Relaxed structures: Ga2SbS4

In Ga2SbS4, every S atom was replaced by Se or Te. Each began in the structure of Ga2SbS4, and the atoms and the lattice relaxed within its symmetry.

Ga2SbS4 (I4/m), relaxed in LDA (GPAW):
{"group": "I4/m", "cell": {"a": 7.091, "c": 5.996}, "sites": [["Ga", "4d", 0, 0.5, 0.25], ["S", "8h", 0.1623, 0.3159, 0.5], ["Sb", "2a", 0, 0, 0]]}

Ga2SbS4 (I4/m), relaxed in GAM (VASP):
{"group": "I4/m", "cell": {"a": 7.84, "c": 6.173}, "sites": [["Ga", "4d", 0, 0.5, 0.25], ["S", "8h", 0.1364, 0.3278, 0], ["Sb", "2a", 0, 0, 0]]}

Ga2SbSe4 (I4/m), relaxed in PBEsol (our DFT code):
{"group": "I4/m", "cell": {"a": 7.464, "c": 6.278}, "sites": [["Ga", "4d", 0, 0.5, 0.25], ["Sb", "2a", 0, 0, 0], ["Se", "8h", 0.1634, 0.3121, 0.5]]}

Ga2SbSe4 (I4/m), relaxed in HSE06 (our DFT code):
{"group": "I4/m", "cell": {"a": 7.699, "c": 6.374}, "sites": [["Ga", "4d", 0, 0.5, 0.25], ["Sb", "2a", 0, 0, 0], ["Se", "8h", 0.1665, 0.3293, 0.5]]}

Ga2SbTe4 (I4/m), unstable to distortion according to a learned potential, relaxed in PBEsol (our DFT code):
{"group": "I4/m", "cell": {"a": 7.9, "c": 6.693}, "sites": [["Ga", "4d", 0, 0.5, 0.25], ["Sb", "2a", 0, 0, 0], ["Te", "8h", 0.1684, 0.3014, 0.5]]}

Ga2SbTe4 (I4/m), unstable to distortion according to a learned potential, relaxed in LDA (GPAW):
{"group": "I4/m", "cell": {"a": 7.794, "c": 6.62}, "sites": [["Ga", "4d", 0, 0.5, 0.25], ["Sb", "2a", 0, 0, 0], ["Te", "8h", 0.168, 0.2987, 0.5]]}

Ga2SbTe4 (I4/m), unstable to distortion according to a learned potential, relaxed in GAM (VASP):
{"group": "I4/m", "cell": {"a": 8.746, "c": 6.995}, "sites": [["Ga", "4d", 0, 0.5, 0.25], ["Sb", "2a", 0, 0, 0], ["Te", "8h", 0.1555, 0.3227, 0]]}

Ga2SbTe4 (I4/m), unstable to distortion according to a learned potential, relaxed in HSE06 (our DFT code):
{"group": "I4/m", "cell": {"a": 8.159, "c": 6.822}, "sites": [["Ga", "4d", 0, 0.5, 0.25], ["Sb", "2a", 0, 0, 0], ["Te", "8h", 0.1704, 0.3193, 0.5]]}

Ga2SbSe4 (I4/m), held on the lattice of Ga2SbS4, relaxed in r2SCAN (our DFT code):
{"group": "I4/m", "cell": {"a": 7.41, "c": 6.092}, "sites": [["Ga", "4d", 0, 0.5, 0.25], ["Sb", "2a", 0, 0, 0], ["Se", "8h", 0.1624, 0.3088, 0.5]]}

Ga2SbSe4 (I4/m), held on the lattice of Ga2SbS4, relaxed in PBEsol (our DFT code):
{"group": "I4/m", "cell": {"a": 7.21, "c": 6.038}, "sites": [["Ga", "4d", 0, 0.5, 0.25], ["Sb", "2a", 0, 0, 0], ["Se", "8h", 0.1615, 0.2954, 0.5]]}

Ga2SbSe4 (I4/m), held on the lattice of Ga2SbS4, relaxed in HSE06 (our DFT code):
{"group": "I4/m", "cell": {"a": 7.463, "c": 6.117}, "sites": [["Ga", "4d", 0, 0.5, 0.25], ["Sb", "2a", 0, 0, 0], ["Se", "8h", 0.1642, 0.3122, 0.5]]}
